Computed properties of La2FeSn (Pnma)

This crystal was built from La2NiSb (Pnma) by replacing Sb by Sn, then replacing Ni by Fe.

How was it computed?
Structure relaxed by PBEsol in our DFT code. Also run on that structure: the hybrid HSE06 (our DFT code) and r2SCAN (VASP). Relaxed separately: the machine-learned potential MACE-MPA-0.

Computing times, on virtual CPUs of a shared AMD EPYC server
Method | k-points | One run
PBEsol (our DFT code) | 4×7×3 | 1.7 min on 1 CPU
r2SCAN (VASP) | 4×7×3 | not given
HSE06 (our DFT code) | 4×7×3 | 4.1 min on 8 CPUs
HSE12s (our DFT code) | 4×7×3 | 3.2 min on 8 CPUs
MACE-MPA-0 | n/a | under 1 s on 1 CPU
One run is the wall time to compute the 16-atom cell from scratch, at fixed geometry with those k-points, plus any analysis of its bands, orbitals and charges, which differs between methods.

The properties listed below are for a state with no moment on Fe. Bulk La2FeSn was computed without spin, since parallel spins gain little or nothing in it. At its relaxed geometry under PBEsol, an antiparallel start keeps its moments and ends about 15 meV per magnetic atom lower, which may be the k-mesh's error, so whether it is magnetic is left open. HSE06 tends to make a metal's bands too wide and its moments too large, so a GGA is often nearer to measurement. The density of states is a broadened average over interpolated bands, and can be 20% or more from the value at the Fermi level itself.

What does the calculation predict?
Property | Method and value
Formation energy (eV/atom) | PBEsol gives −0.398, MACE-MPA-0 gives −0.432
Volume per atom (Å³) | PBEsol gives 26.51, MACE-MPA-0 gives 28.48
Bulk modulus (GPa) | MACE-MPA-0 gives 41
Density of states within 0.4 eV of E_F (states/eV per atom) | PBEsol gives 1.12, HSE06 gives 0.62, r2SCAN gives 0.97

It has no band gap in PBEsol, and the states at the Fermi level are mainly La d and Fe d. It has none in HSE06 or HSE12s either.

What is known of its stability?
At 0 K, MACE-MPA-0 finds no imaginary vibration in a supercell of 32 atoms.

Where are the atoms?
data_La2FeSn
_symmetry_space_group_name_H-M 'Pnma'
_symmetry_Int_Tables_number 62
_cell_length_a 8.633
_cell_length_b 4.069
_cell_length_c 12.076
_cell_angle_alpha 90
_cell_angle_beta 90
_cell_angle_gamma 90
loop_
_atom_site_label
_atom_site_fract_x
_atom_site_fract_y
_atom_site_fract_z
Fe1 0.4428 0.25 0.4901
Sn1 0.1873 0.25 0.3525
La1 0.0214 0.25 0.8025
La2 0.2984 0.25 0.0641